Relaxed structures: SiC

In SiC, a fraction x of the Si atoms was replaced by W. Every composition used one cell of 8 atoms with 4 of these sites, and the atoms and the lattice relaxed.

WC (F-43m), relaxed in PBEsol (VASP):
{"group": "F-43m", "cell": {"a": 4.666}, "sites": [["C", "4a", 0, 0, 0], ["W", "4d", 0.25, 0.25, 0.75]]}
